Relaxed structures: BaNiGe

Films of BaNiGe were cut with (100) or (101) faces. Each has the bulk's composition, and bare surfaces. Indices refer to the conventional cell of the ordered crystal (P4/nmm). The in-plane lattice was held at the bulk's, and all atoms relaxed.

BaNiGe (P4/nmm), relaxed in PBEsol (GPAW):
{"group": "P4/nmm", "origin": 2, "cell": {"a": 4.11, "c": 9.499}, "sites": [["Ba", "2c", 0.25, 0.25, 0.7113], ["Ge", "2c", 0.25, 0.25, 0.1203], ["Ni", "2a", 0.25, 0.75, 0]]}

The (100) surface of BaNiGe (P4/nmm), 10.3 Å film, relaxed in r2SCAN (VASP):
15
Lattice="4.1324 0 0 0 9.8686 0 0 0 21.2026" pbc="T T F"
Ba 0 7.553 6.264
Ge 0 0.978 6.461
Ni 2.066 0.046 6.839
Ba 2.066 2.748 8.376
Ni 0 9.791 8.629
Ge 2.066 8.561 8.677
Ni 2.066 0.02 10.601
Ge 0 1.206 10.601
Ba 0 6.863 10.601
Ge 2.066 8.561 12.526
Ni 0 9.791 12.574
Ba 2.066 2.748 12.826
Ni 2.066 0.046 14.364
Ge 0 0.978 14.741
Ba 0 7.553 14.939

The (100) surface of BaNiGe (P4/nmm), 10.3 Å film, relaxed in PBEsol (GPAW):
15
Lattice="4.1096 0 0 0 9.499 0 0 0 21.2026" pbc="T T F"
Ba 0 7.221 6.284
Ge 0 0.998 6.493
Ni 2.055 0.044 6.871
Ba 2.055 2.708 8.404
Ge 2.055 8.172 8.698
Ni 0 9.421 8.656
Ni 2.055 0.028 10.601
Ge 0 1.243 10.601
Ba 0 6.52 10.601
Ge 2.055 8.172 12.505
Ni 0 9.421 12.547
Ba 2.055 2.708 12.798
Ni 2.055 0.044 14.332
Ge 0 0.998 14.709
Ba 0 7.221 14.918

The (101) surface of BaNiGe (P4/nmm), 11.3 Å film, relaxed in r2SCAN (VASP):
18
Lattice="10.6979 0 0 0 4.1324 0 0 0 23.3238" pbc="T T F"
Ge 9.236 0 6.636
Ni 9.914 2.066 7.402
Ba 6.857 2.066 7.529
Ba 1.625 0 7.772
Ni 9.266 0 9.019
Ge 10.331 2.066 9.643
Ge 7.251 0 10.217
Ni 8.258 2.066 10.745
Ba 4.763 2.066 11.148
Ba 0.011 0 12.176
Ni 7.214 0 12.578
Ge 8.22 2.066 13.107
Ge 5.141 0 13.681
Ni 6.206 2.066 14.304
Ba 3.148 2.066 15.552
Ba 8.614 0 15.795
Ni 5.558 0 15.922
Ge 6.236 2.066 16.688

The (101) surface of BaNiGe (P4/nmm), 11.3 Å film, relaxed in PBEsol (GPAW):
18
Lattice="10.3498 0 0 0 4.1096 0 0 0 23.3238" pbc="T T F"
Ge 8.994 0 6.661
Ni 9.681 2.055 7.448
Ba 6.662 2.055 7.569
Ba 1.698 0 7.831
Ni 9.017 0 9.055
Ge 10.093 2.055 9.695
Ge 6.975 0 10.207
Ni 7.998 2.055 10.765
Ba 4.551 2.055 11.124
Ba 0.068 0 12.2
Ni 6.97 0 12.559
Ge 7.993 2.055 13.117
Ge 4.875 0 13.629
Ni 5.951 2.055 14.269
Ba 2.92 2.055 15.493
Ba 8.306 0 15.754
Ni 5.287 0 15.876
Ge 5.975 2.055 16.663
